Computed properties of Au3SbO6 (Cmmm)

Au3SbO6 was built from Cu3BiO6 (Cmmm) by replacing Cu by Au, then replacing Bi by Sb.

The geometry is from r2SCAN (VASP, 520 eV cutoff) under symmetry constraints. Values from PBEsol (VASP) and the machine-learned potential SevenNet-l3i5 follow a separate relaxation.

Computing times, on virtual CPUs of a shared Intel Xeon server
Method | k-points | One run
r2SCAN (VASP) | 6×6×9 | not given
r2SCAN (GPAW) | 6×6×9 | 5.6 min on 8 CPUs
PBEsol (VASP) | 6×6×9 | not given
r2SCAN+D4 (VASP) | 6×6×9 | not given
MS-B86bl (VASP) | 6×6×9 | not given
SevenNet-l3i5 | n/a | under 1 s on 1 CPU
One run is the wall time to compute the 10-atom cell from scratch, at fixed geometry with those k-points, plus any analysis of its bands, orbitals and charges, which differs between methods.

The cell's proportions changed by 26% as it relaxed. A machine-learned potential finds that this structure, once disturbed, distorts and gains at least 153 meV per atom. The density of states is a broadened average over interpolated bands, and can be 20% or more from the value at the Fermi level itself.

Property | r2SCAN | PBEsol | SevenNet-l3i5
Formation energy (eV/atom) | −0.327 | −0.334 | −0.253
Volume per atom (Å³) | 13.52 | 13.36 | 14.54
Density of states at E_F (states/eV per atom) | 0.34 | 0.41 | n/a

It has no band gap in r2SCAN, and the states at the Fermi level are mainly Au d and O p. In GPAW, r2SCAN gives a formation energy of −0.230 eV/atom. The hybrid HSE06 in the program VASP has no result, as it failed a test of convergence.

At 0 K, SevenNet-l3i5 finds it unstable, with imaginary vibration at the zone centre (down to 192i cm⁻¹).

data_Au3SbO6
_symmetry_space_group_name_H-M 'Cmmm'
_symmetry_Int_Tables_number 65
_cell_length_a 6.282
_cell_length_b 10.493
_cell_length_c 4.101
_cell_angle_alpha 90
_cell_angle_beta 90
_cell_angle_gamma 90
loop_
_atom_site_label
_atom_site_fract_x
_atom_site_fract_y
_atom_site_fract_z
O1 0 0.1193 0.5
O2 0.2579 0.1203 0
Au1 0 0.5 0
Au2 0.25 0.25 0.5
Sb1 0 0 0